Relaxed structures: SnGe2SSe2

One point defect at a time was put into SnGe2SSe2: Se-on-S antisite; Sn-on-Ge antisite (next to 3 S and 3 Se). The perfect cell has 24 atoms. Its lattice was held, and the atoms relaxed.

SnGe2SSe2 (P3m1), relaxed in PBEsol (VASP):
{"group": "P3m1", "cell": {"a": 3.962, "c": 9.942}, "sites": [["Ge", "1b", "1/3", "2/3", 0.6697], ["Ge", "1c", "2/3", "1/3", 0.3439], ["S", "1b", "1/3", "2/3", 0.1706], ["Se", "1a", 0, 0, 0.4848], ["Se", "1c", "2/3", "1/3", 0.811], ["Sn", "1a", 0, 0, 0.0202]]}

SnGe2SSe2 (P3m1), relaxed in LDA (CP2K):
{"group": "P3m1", "cell": {"a": 3.926, "c": 9.919}, "sites": [["Ge", "1b", "1/3", "2/3", 0.3286], ["Ge", "1c", "2/3", "1/3", 0.6548], ["S", "1b", "1/3", "2/3", 0.8314], ["Se", "1a", 0, 0, 0.5165], ["Se", "1c", "2/3", "1/3", 0.19], ["Sn", "1a", 0, 0, 0.9787]]}

A neutral Se-on-S antisite in SnGe2SSe2 (P3m1), 24-atom cell, relaxed in PBEsol (VASP):
{"group": "P3m1", "cell": {"a": 7.923, "c": 9.942}, "sites": [["Ge", "1a", 0, 0, 0.6702], ["Ge", "1c", "2/3", "1/3", 0.3438], ["Ge", "3d", 0.0021, 0.501, 0.6681], ["Ge", "3d", 0.1678, 0.3356, 0.3458], ["S", "3d", 0.5001, 0.0002, 0.1714], ["Se", "1a", 0, 0, 0.1736], ["Se", "1b", "1/3", "2/3", 0.4895], ["Se", "1c", "2/3", "1/3", 0.8066], ["Se", "3d", 0.1668, 0.3335, 0.8115], ["Se", "3d", 0.3337, 0.1668, 0.4858], ["Sn", "1b", "1/3", "2/3", 0.0211], ["Sn", "3d", 0.3418, 0.1709, 0.0157]]}

A neutral Se-on-S antisite in SnGe2SSe2 (P3m1), 24-atom cell, relaxed in LDA (CP2K):
{"group": "P3m1", "cell": {"a": 7.851, "c": 9.919}, "sites": [["Ge", "1a", 0, 0, 0.672], ["Ge", "1c", "2/3", "1/3", 0.3451], ["Ge", "3d", 0.0017, 0.5008, 0.6701], ["Ge", "3d", 0.1678, 0.3356, 0.3472], ["S", "3d", 0.5001, 0.0001, 0.1693], ["Se", "1a", 0, 0, 0.1718], ["Se", "1b", "1/3", "2/3", 0.4877], ["Se", "1c", "2/3", "1/3", 0.8059], ["Se", "3d", 0.1667, 0.3334, 0.8103], ["Se", "3d", 0.3339, 0.1669, 0.4843], ["Sn", "1b", "1/3", "2/3", 0.022], ["Sn", "3d", 0.3411, 0.1706, 0.0173]]}

A neutral Sn-on-Ge antisite (next to 3 S and 3 Se) in SnGe2SSe2 (P3m1), 24-atom cell, relaxed in PBEsol (VASP):
{"group": "P3m1", "cell": {"a": 7.923, "c": 9.942}, "sites": [["Ge", "1b", "1/3", "2/3", 0.6674], ["Ge", "3d", 0.001, 0.5005, 0.3445], ["Ge", "3d", 0.3347, 0.1673, 0.671], ["S", "1b", "1/3", "2/3", 0.1717], ["S", "3d", 0.3384, 0.1692, 0.167], ["Se", "1a", 0, 0, 0.812], ["Se", "1c", "2/3", "1/3", 0.4858], ["Se", "3d", 0.1727, 0.3454, 0.492], ["Se", "3d", 0.5004, 0.0009, 0.8127], ["Sn", "1a", 0, 0, 0.3368], ["Sn", "1c", "2/3", "1/3", 0.0126], ["Sn", "3d", 0.1679, 0.3358, 0.0174]]}

A neutral Sn-on-Ge antisite (next to 3 S and 3 Se) in SnGe2SSe2 (P3m1), 24-atom cell, relaxed in LDA (CP2K):
{"group": "P3m1", "cell": {"a": 7.851, "c": 9.919}, "sites": [["Ge", "1b", "1/3", "2/3", 0.6702], ["Ge", "3d", 0.0008, 0.5004, 0.3458], ["Ge", "3d", 0.3343, 0.1672, 0.6727], ["S", "1b", "1/3", "2/3", 0.1692], ["S", "3d", 0.3383, 0.1691, 0.165], ["Se", "1a", 0, 0, 0.8108], ["Se", "1c", "2/3", "1/3", 0.4843], ["Se", "3d", 0.1725, 0.345, 0.4902], ["Se", "3d", 0.5004, 0.0007, 0.8116], ["Sn", "1a", 0, 0, 0.3392], ["Sn", "1c", "2/3", "1/3", 0.0144], ["Sn", "3d", 0.1678, 0.3357, 0.0187]]}
